Relaxed structures: V12Al3Ge

In V12Al3Ge, one Al atom in 6 (site 2 of 2) was replaced by Zn or Ga. All runs used one cell of 32 atoms, in which the atoms and the lattice relaxed.

V12Al3Ge (Pmmm), relaxed in r2SCAN+D3(BJ)-ATM:
{"group": "Pmmm", "cell": {"a": 4.681, "b": 4.73, "c": 9.702}, "sites": [["Al", "1f", 0.5, 0.5, 0], ["Al", "2q", 0, 0, 0.2511], ["Ge", "1h", 0.5, 0.5, 0.5], ["V", "2m", 0, 0.2338, 0], ["V", "2n", 0, 0.2416, 0.5], ["V", "2s", 0.5, 0, 0.1229], ["V", "2s", 0.5, 0, 0.378], ["V", "4x", 0.2605, 0.5, 0.2529]]}

V12Al3Ge (Pmmm), relaxed in HSE06:
{"group": "Pmmm", "cell": {"a": 4.621, "b": 4.726, "c": 9.823}, "sites": [["Al", "1f", 0.5, 0.5, 0], ["Al", "2q", 0, 0, 0.253], ["Ge", "1h", 0.5, 0.5, 0.5], ["V", "2m", 0, 0.2208, 0], ["V", "2n", 0, 0.2389, 0.5], ["V", "2s", 0.5, 0, 0.1204], ["V", "2s", 0.5, 0, 0.381], ["V", "4x", 0.2692, 0.5, 0.2544]]}

Zn substituting for Al (site 2 of 2) in V12Al3Ge (Pmmm), 1 in 6, relaxed in r2SCAN:
{"group": "Fmm2", "cell": {"a": 9.412, "b": 9.497, "c": 19.366}, "sites": [["Al", "4a", 0, 0, 0.1286], ["Al", "4a", 0, 0, 0.3748], ["Al", "4a", 0, 0, 0.6221], ["Al", "8b", 0.25, 0.25, 0], ["Ge", "8b", 0.25, 0.25, 0.2502], ["V", "8c", 0, 0.112, 0.0011], ["V", "8c", 0, 0.1189, 0.7488], ["V", "8c", 0, 0.1241, 0.252], ["V", "8c", 0, 0.1247, 0.4974], ["V", "8d", 0.2449, 0, 0.438], ["V", "8d", 0.2455, 0, 0.6894], ["V", "8d", 0.2461, 0, 0.3119], ["V", "8d", 0.2472, 0, 0.0611], ["V", "16e", 0.1283, 0.2484, 0.3738], ["V", "16e", 0.13, 0.2499, 0.6264], ["Zn", "4a", 0, 0, 0.8738]]}

Zn substituting for Al (site 2 of 2) in V12Al3Ge (Pmmm), 1 in 6, relaxed in PBEsol:
{"group": "Fmm2", "cell": {"a": 9.343, "b": 9.438, "c": 19.256}, "sites": [["Al", "4a", 0, 0, 0.1278], ["Al", "4a", 0, 0, 0.3747], ["Al", "4a", 0, 0, 0.6228], ["Al", "8b", 0.25, 0.25, 0], ["Ge", "8b", 0.25, 0.25, 0.2502], ["V", "8c", 0, 0.1133, 0.0006], ["V", "8c", 0, 0.1187, 0.7493], ["V", "8c", 0, 0.123, 0.4979], ["V", "8c", 0, 0.1234, 0.2515], ["V", "8d", 0.246, 0, 0.4382], ["V", "8d", 0.2463, 0, 0.6897], ["V", "8d", 0.2468, 0, 0.3115], ["V", "8d", 0.2474, 0, 0.0609], ["V", "16e", 0.129, 0.2488, 0.3738], ["V", "16e", 0.1309, 0.25, 0.6265], ["Zn", "4a", 0, 0, 0.8741]]}

Zn substituting for Al (site 2 of 2) in V12Al3Ge (Pmmm), 1 in 6, relaxed in r2SCAN+D3(BJ)-ATM:
{"group": "Fmm2", "cell": {"a": 9.395, "b": 9.463, "c": 19.259}, "sites": [["Al", "4a", 0, 0, 0.1285], ["Al", "4a", 0, 0, 0.3747], ["Al", "4a", 0, 0, 0.6221], ["Al", "8b", 0.25, 0.25, 0], ["Ge", "8b", 0.25, 0.25, 0.2502], ["V", "8c", 0, 0.113, 0.001], ["V", "8c", 0, 0.1192, 0.749], ["V", "8c", 0, 0.1247, 0.2518], ["V", "8c", 0, 0.1255, 0.4974], ["V", "8d", 0.245, 0, 0.4377], ["V", "8d", 0.2458, 0, 0.6893], ["V", "8d", 0.2464, 0, 0.3121], ["V", "8d", 0.2472, 0, 0.0613], ["V", "16e", 0.1278, 0.2485, 0.3739], ["V", "16e", 0.1296, 0.2499, 0.6263], ["Zn", "4a", 0, 0, 0.874]]}

Zn substituting for Al (site 2 of 2) in V12Al3Ge (Pmmm), 1 in 6, relaxed in HSE12s:
{"group": "Fmm2", "cell": {"a": 9.227, "b": 9.445, "c": 19.548}, "sites": [["Al", "4a", 0, 0, 0.1316], ["Al", "4a", 0, 0, 0.3728], ["Al", "4a", 0, 0, 0.621], ["Al", "8b", 0.25, 0.25, 0.0006], ["Ge", "8b", 0.25, 0.25, 0.25], ["V", "8c", 0, 0.1015, 0.0034], ["V", "8c", 0, 0.1174, 0.495], ["V", "8c", 0, 0.1175, 0.748], ["V", "8c", 0, 0.1219, 0.2522], ["V", "8d", 0.2405, 0, 0.441], ["V", "8d", 0.2432, 0, 0.6902], ["V", "8d", 0.246, 0, 0.0603], ["V", "8d", 0.2466, 0, 0.3097], ["V", "16e", 0.1329, 0.2499, 0.873], ["V", "16e", 0.1334, 0.2497, 0.127], ["Zn", "4a", 0, 0, 0.8733]]}

Zn substituting for Al (site 2 of 2) in V12Al3Ge (Pmmm), 1 in 6, relaxed in HSE06:
{"group": "Fmm2", "cell": {"a": 9.24, "b": 9.476, "c": 19.562}, "sites": [["Al", "4a", 0, 0, 0.1313], ["Al", "4a", 0, 0, 0.3727], ["Al", "4a", 0, 0, 0.621], ["Al", "8b", 0.25, 0.25, 0.0005], ["Ge", "8b", 0.25, 0.25, 0.2501], ["V", "8c", 0, 0.103, 0.0033], ["V", "8c", 0, 0.1168, 0.7482], ["V", "8c", 0, 0.118, 0.4948], ["V", "8c", 0, 0.1222, 0.2522], ["V", "8d", 0.2398, 0, 0.4411], ["V", "8d", 0.2441, 0, 0.6904], ["V", "8d", 0.2452, 0, 0.0602], ["V", "8d", 0.2468, 0, 0.3096], ["V", "16e", 0.1321, 0.2497, 0.373], ["V", "16e", 0.1335, 0.2493, 0.1271], ["Zn", "4a", 0, 0, 0.8738]]}

Ga substituting for Al (site 2 of 2) in V12Al3Ge (Pmmm), 1 in 6, relaxed in r2SCAN:
{"group": "Fmm2", "cell": {"a": 9.392, "b": 9.486, "c": 19.455}, "sites": [["Al", "4a", 0, 0, 0.1265], ["Al", "4a", 0, 0, 0.3747], ["Al", "4a", 0, 0, 0.6244], ["Al", "8b", 0.25, 0.25, 0.4999], ["Ga", "4a", 0, 0, 0.8738], ["Ge", "8b", 0.25, 0.25, 0.2503], ["V", "8c", 0, 0.1141, 0.9998], ["V", "8c", 0, 0.1195, 0.4992], ["V", "8c", 0, 0.1202, 0.7497], ["V", "8c", 0, 0.1219, 0.2506], ["V", "8d", 0.248, 0, 0.4385], ["V", "8d", 0.2482, 0, 0.3111], ["V", "8d", 0.2484, 0, 0.6893], ["V", "8d", 0.2491, 0, 0.0612], ["V", "16e", 0.1296, 0.25, 0.3737], ["V", "16e", 0.1308, 0.2499, 0.1266]]}

Ga substituting for Al (site 2 of 2) in V12Al3Ge (Pmmm), 1 in 6, relaxed in PBEsol:
{"group": "Fmm2", "cell": {"a": 9.334, "b": 9.422, "c": 19.333}, "sites": [["Al", "4a", 0, 0, 0.1263], ["Al", "4a", 0, 0, 0.3746], ["Al", "4a", 0, 0, 0.6246], ["Al", "8b", 0.25, 0.25, 0.4999], ["Ga", "4a", 0, 0, 0.8741], ["Ge", "8b", 0.25, 0.25, 0.2503], ["V", "8c", 0, 0.115, 0.9999], ["V", "8c", 0, 0.1186, 0.4992], ["V", "8c", 0, 0.1197, 0.7498], ["V", "8c", 0, 0.1216, 0.2505], ["V", "8d", 0.2485, 0, 0.4384], ["V", "8d", 0.2486, 0, 0.3111], ["V", "8d", 0.2486, 0, 0.6894], ["V", "8d", 0.249, 0, 0.0613], ["V", "16e", 0.1303, 0.25, 0.8737], ["V", "16e", 0.1315, 0.2499, 0.1266]]}

Ga substituting for Al (site 2 of 2) in V12Al3Ge (Pmmm), 1 in 6, relaxed in r2SCAN+D3(BJ)-ATM:
{"group": "Fmm2", "cell": {"a": 9.371, "b": 9.457, "c": 19.349}, "sites": [["Al", "4a", 0, 0, 0.1267], ["Al", "4a", 0, 0, 0.3747], ["Al", "4a", 0, 0, 0.6242], ["Al", "8b", 0.25, 0.25, 0.4999], ["Ga", "4a", 0, 0, 0.8739], ["Ge", "8b", 0.25, 0.25, 0.2503], ["V", "8c", 0, 0.1147, 0], ["V", "8c", 0, 0.1204, 0.7496], ["V", "8c", 0, 0.1205, 0.4991], ["V", "8c", 0, 0.1224, 0.2508], ["V", "8d", 0.2479, 0, 0.4383], ["V", "8d", 0.248, 0, 0.3113], ["V", "8d", 0.2481, 0, 0.6891], ["V", "8d", 0.2489, 0, 0.0614], ["V", "16e", 0.1292, 0.25, 0.3738], ["V", "16e", 0.1303, 0.2499, 0.1265]]}

Ga substituting for Al (site 2 of 2) in V12Al3Ge (Pmmm), 1 in 6, relaxed in HSE12s:
{"group": "Fmm2", "cell": {"a": 9.225, "b": 9.453, "c": 19.544}, "sites": [["Al", "4a", 0, 0, 0.1301], ["Al", "4a", 0, 0, 0.3745], ["Al", "4a", 0, 0, 0.6227], ["Al", "8b", 0.25, 0.25, 0.0001], ["Ga", "4a", 0, 0, 0.8716], ["Ge", "8b", 0.25, 0.25, 0.2503], ["V", "8c", 0, 0.1041, 0.0012], ["V", "8c", 0, 0.1155, 0.4975], ["V", "8c", 0, 0.1187, 0.7477], ["V", "8c", 0, 0.1208, 0.2527], ["V", "8d", 0.2446, 0, 0.6906], ["V", "8d", 0.246, 0, 0.3093], ["V", "8d", 0.2468, 0, 0.4405], ["V", "8d", 0.2477, 0, 0.0601], ["V", "16e", 0.1321, 0.2491, 0.8731], ["V", "16e", 0.1336, 0.2496, 0.1271]]}
